Relaxed structures: Al2AsSb

In Al2AsSb, one Al atom in 14 (next to 3 As and 1 Sb) was replaced by Mg or Sn. All runs used one cell of 28 atoms, in which the atoms and the lattice relaxed.

Mg substituting for Al (next to 3 As and 1 Sb) in Al2AsSb (R3m), 1 in 14, relaxed in PBE (VASP):
{"group": "R3", "cell": {"a": 11.152, "c": 21.021}, "sites": [["Al", "3a", 0, 0, 0.4932], ["Al", "9b", 0.0427, 0.8064, 0.6738], ["Al", "9b", 0.0497, 0.8062, 0.159], ["Al", "9b", 0.1432, 0.4305, 0.4915], ["Al", "9b", 0.1457, 0.4301, 0.0054], ["As", "3a", 0, 0, 0.3747], ["As", "9b", 0.0502, 0.8011, 0.0422], ["As", "9b", 0.1385, 0.4282, 0.3737], ["Mg", "3a", 0, 0, 0.0083], ["Sb", "3a", 0, 0, 0.8747], ["Sb", "9b", 0.051, 0.8121, 0.5449], ["Sb", "9b", 0.1445, 0.4296, 0.8759]]}

Sn substituting for Al (next to 3 As and 1 Sb) in Al2AsSb (R3m), 1 in 14, spin-polarized, relaxed in PBE (VASP):
{"group": "R3", "cell": {"a": 11.321, "c": 20.785}, "sites": [["Al", "3a", 0, 0, 0.4947], ["Al", "9b", 0.0425, 0.8101, 0.6729], ["Al", "9b", 0.0488, 0.8075, 0.1622], ["Al", "9b", 0.1397, 0.4246, 0.4939], ["Al", "9b", 0.1437, 0.4342, 0.0047], ["As", "3a", 0, 0, 0.3746], ["As", "9b", 0.0528, 0.7945, 0.0428], ["As", "9b", 0.1402, 0.4292, 0.3742], ["Sb", "3a", 0, 0, 0.8682], ["Sb", "9b", 0.0483, 0.8111, 0.5432], ["Sb", "9b", 0.144, 0.4295, 0.8746], ["Sn", "3a", 0, 0, 0.0069]]}
